Relaxed structures: SnPtS2Se2

One point defect at a time was put into a sheet of SnPtS2Se2: Sn vacancy; Se vacancy (next to 1 Pt and 2 Sn); S-on-Se antisite (next to 1 Pt and 2 Sn). The perfect cell has 36 atoms. Its lattice was held, and the atoms relaxed.

A sheet of SnPtS2Se2, relaxed in HSE06:
36
Lattice="6.3424 11.0301 0 -12.6849 0 0 0 0 15.9072" pbc="T T F"
S -5.429 1.838 6.514
S 0.913 1.838 6.514
S -5.429 5.515 6.514
S 0.913 5.515 6.514
S -5.429 9.192 6.514
S 0.913 9.192 6.514
S -8.32 0 6.628
S -1.978 0 6.628
S -8.32 3.677 6.628
S -1.978 3.677 6.628
S -8.32 7.353 6.628
S -1.978 7.353 6.628
Sn -10.564 0 7.835
Sn -4.221 0 7.835
Sn -10.564 3.677 7.835
Sn -4.221 3.677 7.835
Sn -4.221 7.353 7.835
Sn 2.121 7.353 7.835
Pt -7.4 1.838 7.902
Pt -1.058 1.838 7.902
Pt -7.4 5.515 7.902
Pt -1.058 5.515 7.902
Pt -1.058 9.192 7.902
Pt 5.285 9.192 7.902
Se -6.463 0 9.288
Se -0.12 0 9.288
Se -6.463 3.677 9.288
Se -0.12 3.677 9.288
Se -6.463 7.353 9.288
Se -0.12 7.353 9.288
Se -9.393 1.838 9.391
Se -3.051 1.838 9.391
Se -9.393 5.515 9.391
Se -3.051 5.515 9.391
Se -3.051 9.192 9.391
Se 3.292 9.192 9.391

A sheet of SnPtS2Se2, relaxed in PBEsol:
36
Lattice="6.3435 11.0204 0 -12.687 0 0 0 0 15.9072" pbc="T T F"
S -5.447 1.837 6.501
S 0.896 1.837 6.501
S -5.447 5.51 6.501
S 0.896 5.51 6.501
S -5.447 9.184 6.501
S 0.896 9.184 6.501
S -8.306 0 6.627
S -1.963 0 6.627
S -8.306 3.673 6.627
S -1.963 3.673 6.627
S -8.306 7.347 6.627
S -1.963 7.347 6.627
Sn -10.567 0 7.836
Sn -4.223 0 7.836
Sn -10.567 3.673 7.836
Sn -4.223 3.673 7.836
Sn -4.223 7.347 7.836
Sn 2.12 7.347 7.836
Pt -7.401 1.837 7.901
Pt -1.057 1.837 7.901
Pt -7.401 5.51 7.901
Pt -1.057 5.51 7.901
Pt -1.057 9.184 7.901
Pt 5.286 9.184 7.901
Se -6.468 0 9.292
Se -0.125 0 9.292
Se -6.468 3.673 9.292
Se -0.125 3.673 9.292
Se -6.468 7.347 9.292
Se -0.125 7.347 9.292
Se -9.387 1.837 9.401
Se -3.044 1.837 9.401
Se -9.387 5.51 9.401
Se -3.044 5.51 9.401
Se -3.044 9.184 9.401
Se 3.3 9.184 9.401

A neutral Sn vacancy in a sheet of SnPtS2Se2, 36-atom cell, relaxed in HSE06:
35
Lattice="6.3424 11.0301 0 -12.6849 0 0 0 0 15.9072" pbc="T T F"
S 0.831 1.913 6.467
S -5.459 5.328 6.469
S -5.391 1.764 6.602
S 0.943 5.544 6.57
S -1.966 7.343 6.607
S -5.367 9.131 6.551
S 1.01 9.156 6.586
S -8.305 3.601 6.683
S -1.981 3.651 6.694
S -8.298 7.312 6.707
S -1.965 10.978 6.693
S 4.423 10.997 6.698
Sn -4.29 7.192 7.581
Sn -10.614 3.567 7.767
Pt -0.998 9.199 7.828
Sn -4.186 3.599 7.931
Pt -7.387 5.437 7.94
Pt -1.054 5.523 7.923
Pt -7.316 9.148 7.946
Sn 2.209 10.994 7.947
Pt -7.374 1.766 7.956
Pt -1.013 1.83 7.953
Sn 2.16 7.29 7.971
Se -3.945 10.773 8.166
Se -6.453 3.615 9.347
Se -0.105 3.689 9.323
Se -6.37 7.298 9.287
Se -0.171 7.383 9.315
Se -0.123 10.932 9.312
Se -6.302 11.022 9.277
Se -9.395 1.651 9.423
Se -9.364 5.371 9.43
Se -3.061 5.637 9.366
Se -3.002 1.81 9.51
Se 3.396 9.151 9.48

A neutral Sn vacancy in a sheet of SnPtS2Se2, 36-atom cell, relaxed in PBEsol:
35
Lattice="6.3435 11.0204 0 -12.687 0 0 0 0 15.9072" pbc="T T F"
S -5.471 5.354 6.466
S 1.018 9.135 6.534
S -5.42 1.769 6.571
S 0.886 1.806 6.564
S 0.934 5.483 6.567
S -1.954 7.32 6.592
S -5.368 9.167 6.553
S -8.3 3.614 6.692
S -1.951 3.631 6.69
S -8.275 7.31 6.703
S -1.984 10.986 6.663
S 4.437 10.991 6.707
Sn -4.263 7.207 7.607
Pt -1.035 9.184 7.801
Pt -7.379 1.773 7.945
Sn -10.584 3.571 7.855
Sn -4.191 3.599 7.912
Pt -7.38 5.446 7.944
Pt -1.052 5.505 7.918
Sn 2.149 7.298 7.943
Pt -7.319 9.145 7.948
Sn 2.178 10.968 7.924
Pt -1.012 1.811 7.975
Se -3.987 10.797 8.091
Se -6.455 3.61 9.345
Se -0.119 3.683 9.348
Se -6.366 7.303 9.293
Se -0.193 7.39 9.292
Se -0.152 10.912 9.292
Se -6.327 11.003 9.315
Se -9.376 1.661 9.448
Se -3.046 5.618 9.378
Se -3.003 1.805 9.5
Se -9.345 5.407 9.455
Se 3.404 9.146 9.479

A neutral Sn vacancy in a sheet of SnPtS2Se2, 36-atom cell, relaxed in r2SCAN:
35
Lattice="6.3701 11.069 0 -12.7401 0 0 0 0 15.9072" pbc="T T F"
S 0.865 1.876 6.508
S -5.479 5.365 6.459
S 1.039 9.181 6.542
S -5.425 1.772 6.58
S 0.947 5.533 6.559
S -1.977 7.365 6.593
S -5.384 9.183 6.55
S -8.345 3.619 6.678
S -1.985 3.66 6.677
S -8.325 7.336 6.689
S -1.994 11.018 6.684
S 4.443 11.038 6.687
Sn -4.297 7.225 7.595
Sn -10.645 3.585 7.813
Pt -1.01 9.227 7.817
Sn -4.208 3.612 7.917
Pt -7.415 5.462 7.944
Pt -1.058 5.537 7.924
Sn 2.165 7.324 7.945
Pt -7.351 9.182 7.949
Sn 2.203 11.022 7.93
Pt -7.408 1.775 7.958
Pt -1.017 1.828 7.962
Se -3.983 10.824 8.152
Se -0.107 3.7 9.345
Se -6.39 7.332 9.3
Se -0.166 7.412 9.312
Se -0.125 10.964 9.315
Se -6.356 11.059 9.31
Se -9.429 1.673 9.448
Se -6.471 3.628 9.356
Se -9.402 5.416 9.444
Se -3.073 5.647 9.377
Se -3.027 1.815 9.505
Se 3.402 9.182 9.481

A neutral Se vacancy (next to 1 Pt and 2 Sn) in a sheet of SnPtS2Se2, 36-atom cell, relaxed in HSE06:
35
Lattice="6.3424 11.0301 0 -12.6849 0 0 0 0 15.9072" pbc="T T F"
S -4.859 1.838 6.104
S -5.469 5.511 6.539
S 0.88 5.632 6.489
S -5.462 9.075 6.489
S 0.874 9.196 6.539
S 0.977 1.838 6.592
S -8.372 0.035 6.673
S -8.372 3.642 6.673
S -1.922 3.716 6.667
S -2.021 7.345 6.695
S -8.363 7.362 6.695
S 4.421 10.99 6.667
Sn -4.261 0.1 7.72
Sn -4.261 3.577 7.72
Sn 2.068 3.851 7.687
Sn -4.275 10.856 7.687
Pt -7.558 1.838 7.943
Pt -1.028 1.838 7.916
Pt -7.431 5.484 7.929
Pt -1.054 5.534 7.949
Sn -4.238 7.273 7.929
Sn 2.104 7.434 7.929
Pt -7.396 9.173 7.949
Pt -1.088 9.222 7.929
Se -6.489 0.074 9.244
Se -6.489 3.603 9.244
Se -0.065 0.014 9.291
Se -0.065 3.663 9.291
Se -6.482 7.306 9.345
Se -0.14 7.401 9.345
Se -3.042 1.838 9.376
Se -9.411 5.424 9.425
Se -3.049 5.451 9.41
Se -3.068 9.283 9.425
Se 3.293 9.256 9.41

A neutral Se vacancy (next to 1 Pt and 2 Sn) in a sheet of SnPtS2Se2, 36-atom cell, relaxed in PBEsol:
35
Lattice="6.3435 11.0204 0 -12.687 0 0 0 0 15.9072" pbc="T T F"
S -4.884 1.837 6.116
S -5.481 5.509 6.527
S 0.869 5.613 6.487
S -5.474 9.08 6.487
S 0.863 9.185 6.527
S 0.947 1.837 6.574
S -8.35 0.036 6.656
S -8.35 3.638 6.656
S -1.924 3.707 6.665
S -2.002 7.339 6.692
S -8.346 7.355 6.692
S 4.42 10.987 6.665
Sn -4.261 0.091 7.739
Sn -4.261 3.583 7.739
Sn 2.08 3.826 7.7
Sn -4.263 10.868 7.7
Pt -7.55 1.837 7.907
Pt -1.032 1.837 7.914
Pt -7.43 5.482 7.922
Pt -1.053 5.525 7.947
Sn -4.239 7.277 7.927
Sn 2.104 7.417 7.927
Pt -7.396 9.169 7.947
Pt -1.087 9.211 7.922
Se -6.51 0.085 9.242
Se -6.51 3.588 9.242
Se -0.076 0.016 9.296
Se -0.076 3.658 9.296
Se -6.489 7.301 9.348
Se -0.146 7.393 9.348
Se -3.037 1.837 9.396
Se -9.397 5.421 9.434
Se -3.041 5.449 9.422
Se 3.302 9.245 9.422
Se -3.053 9.273 9.434

A neutral Se vacancy (next to 1 Pt and 2 Sn) in a sheet of SnPtS2Se2, 36-atom cell, relaxed in r2SCAN:
35
Lattice="6.3701 11.069 0 -12.7401 0 0 0 0 15.9072" pbc="T T F"
S -4.896 1.845 6.111
S -5.492 5.529 6.525
S 0.888 5.64 6.481
S -5.482 9.119 6.481
S 0.878 9.23 6.525
S 0.973 1.845 6.577
S -8.405 0.041 6.657
S -8.405 3.649 6.657
S -1.935 3.728 6.654
S -8.395 7.387 6.681
S -2.025 7.371 6.681
S 4.435 11.03 6.654
Sn -4.278 0.095 7.729
Sn -4.278 3.595 7.729
Sn 2.082 3.851 7.696
Sn -4.288 10.908 7.696
Pt -7.593 1.845 7.935
Pt -1.035 1.845 7.919
Pt -7.462 5.503 7.929
Pt -1.058 5.552 7.949
Sn -4.258 7.305 7.922
Sn 2.112 7.454 7.922
Pt -7.428 9.207 7.949
Pt -1.092 9.256 7.929
Se -0.064 0.016 9.306
Se -6.522 0.082 9.254
Se -6.522 3.608 9.254
Se -0.064 3.674 9.306
Se -3.059 1.845 9.39
Se -9.451 5.444 9.434
Se -3.065 5.478 9.419
Se -6.504 7.331 9.356
Se -0.134 7.428 9.356
Se -3.081 9.315 9.434
Se 3.305 9.281 9.419

A neutral S-on-Se antisite (next to 1 Pt and 2 Sn) in a sheet of SnPtS2Se2, 36-atom cell, relaxed in HSE06:
36
Lattice="6.3424 11.0301 0 -12.6849 0 0 0 0 15.9072" pbc="T T F"
S -5.437 1.838 6.53
S 0.901 1.838 6.504
S -5.423 5.519 6.526
S 0.915 5.514 6.524
S -5.428 9.193 6.524
S 0.92 9.188 6.526
S -1.983 -0.001 6.642
S -8.316 3.691 6.603
S -1.983 3.678 6.642
S -1.977 7.347 6.641
S -8.319 7.36 6.641
S -1.973 11.016 6.603
Sn -10.552 0.018 7.825
Sn -10.552 3.658 7.825
Pt -7.423 1.838 7.878
Pt -1.059 1.838 7.908
Sn -4.226 3.679 7.854
Pt -7.4 5.515 7.904
Pt -1.053 5.512 7.915
Sn 2.123 7.346 7.851
Sn -4.219 7.361 7.851
Pt -7.396 9.195 7.915
Pt -1.057 9.192 7.904
Sn 2.116 11.028 7.854
S -9.39 1.838 9.206
Se -6.486 0.013 9.285
Se -0.103 0.009 9.292
Se -6.486 3.664 9.285
Se -0.103 3.668 9.292
Se -6.464 7.35 9.298
Se -0.122 7.356 9.298
Se -3.047 1.838 9.404
Se -9.391 5.489 9.395
Se -3.047 5.519 9.406
Se -3.049 9.218 9.395
Se 3.295 9.188 9.406

A neutral S-on-Se antisite (next to 1 Pt and 2 Sn) in a sheet of SnPtS2Se2, 36-atom cell, relaxed in PBEsol:
36
Lattice="6.3435 11.0204 0 -12.687 0 0 0 0 15.9072" pbc="T T F"
S -5.453 1.837 6.516
S 0.883 1.837 6.491
S -5.44 5.514 6.513
S 0.898 5.509 6.511
S -5.446 9.185 6.511
S 0.903 9.18 6.513
S -8.302 3.688 6.602
S -1.969 3.675 6.641
S -1.963 7.34 6.64
S -8.306 7.354 6.64
S -1.958 11.006 6.602
S 4.375 11.019 6.641
Sn -10.556 0.018 7.825
Sn -10.556 3.656 7.825
Pt -7.424 1.837 7.877
Pt -1.059 1.837 7.907
Sn -4.228 3.675 7.854
Pt -7.4 5.511 7.902
Pt -1.053 5.506 7.914
Sn 2.122 7.34 7.852
Sn -4.221 7.354 7.852
Pt -7.396 9.187 7.914
Pt -1.057 9.183 7.902
Sn 2.115 11.019 7.854
S -9.381 1.837 9.214
Se -6.491 0.012 9.289
Se -0.109 0.009 9.297
Se -6.491 3.661 9.289
Se -0.109 3.664 9.297
Se -6.47 7.344 9.303
Se -0.126 7.35 9.303
Se -3.04 1.837 9.414
Se -9.385 5.484 9.405
Se -3.04 5.514 9.416
Se -3.042 9.21 9.405
Se 3.304 9.18 9.416

A neutral S-on-Se antisite (next to 1 Pt and 2 Sn) in a sheet of SnPtS2Se2, 36-atom cell, relaxed in r2SCAN:
36
Lattice="6.3701 11.069 0 -12.7401 0 0 0 0 15.9072" pbc="T T F"
S -5.461 1.845 6.517
S 0.904 1.845 6.491
S -5.448 5.538 6.514
S 0.917 5.534 6.511
S -5.453 9.225 6.511
S 0.922 9.22 6.514
S -1.991 -0.001 6.629
S -8.352 3.704 6.59
S -1.991 3.691 6.629
S -8.355 7.386 6.629
S -1.985 7.373 6.629
S -1.982 11.055 6.59
Sn -10.599 0.018 7.824
Sn -10.599 3.671 7.824
Pt -7.454 1.845 7.879
Pt -1.063 1.845 7.91
Sn -4.245 3.691 7.854
Pt -7.432 5.535 7.906
Pt -1.057 5.531 7.918
Sn -4.239 7.387 7.852
Sn 2.131 7.372 7.852
Pt -7.428 9.228 7.918
Pt -1.062 9.224 7.906
Sn 2.125 11.067 7.854
S -9.432 1.845 9.215
Se -6.509 0.013 9.298
Se -0.099 0.01 9.305
Se -6.509 3.677 9.298
Se -0.099 3.68 9.305
Se -6.487 7.376 9.311
Se -0.117 7.382 9.311
Se -3.064 1.845 9.413
Se -9.436 5.507 9.404
Se -3.064 5.538 9.416
Se 3.306 9.221 9.416
Se -3.066 9.251 9.404
